Relaxed structures: BaSrTiSnO6

Biaxial strain was applied to BaSrTiSnO6 in the (001) plane. Positive strain is tensile. The atoms and the rest of the lattice relaxed, so that the only stress is the imposed one.

BaSrTiSnO6 (F-43m), -1.5% biaxial strain in the (001) plane, relaxed in LDA:
{"group": "I-4m2", "cell": {"a": 5.535, "c": 8.026}, "sites": [["Ba", "2c", 0, 0.5, 0.25], ["O", "4e", 0, 0, 0.2559], ["O", "8g", 0.2436, 0.2436, 0.5], ["Sn", "2a", 0, 0, 0], ["Sr", "2d", 0, 0.5, 0.75], ["Ti", "2b", 0, 0, 0.5]]}

BaSrTiSnO6 (F-43m), -3% biaxial strain in the (001) plane, relaxed in LDA:
{"group": "I-4m2", "cell": {"a": 5.451, "c": 8.112}, "sites": [["Ba", "2c", 0, 0.5, 0.25], ["O", "4e", 0, 0, 0.2555], ["O", "8g", 0.2435, 0.2435, 0.5], ["Sn", "2a", 0, 0, 0], ["Sr", "2d", 0, 0.5, 0.75], ["Ti", "2b", 0, 0, 0.5]]}

BaSrTiSnO6 (F-43m), -4.5% biaxial strain in the (001) plane, relaxed in LDA:
{"group": "I-4m2", "cell": {"a": 5.367, "c": 8.206}, "sites": [["Ba", "2c", 0, 0.5, 0.25], ["O", "4e", 0, 0, 0.2553], ["O", "8g", 0.2435, 0.2435, 0.5], ["Sn", "2a", 0, 0, 0], ["Sr", "2d", 0, 0.5, 0.75], ["Ti", "2b", 0, 0, 0.5]]}

BaSrTiSnO6 (F-43m), -4.5% biaxial strain in the (001) plane, other dimensions held, relaxed in LDA:
{"group": "I-4m2", "cell": {"a": 5.367, "c": 7.947}, "sites": [["Ba", "2c", 0, 0.5, 0.25], ["O", "4e", 0, 0, 0.2558], ["O", "8g", 0.2436, 0.2436, 0.5], ["Sn", "2a", 0, 0, 0], ["Sr", "2d", 0, 0.5, 0.75], ["Ti", "2b", 0, 0, 0.5]]}
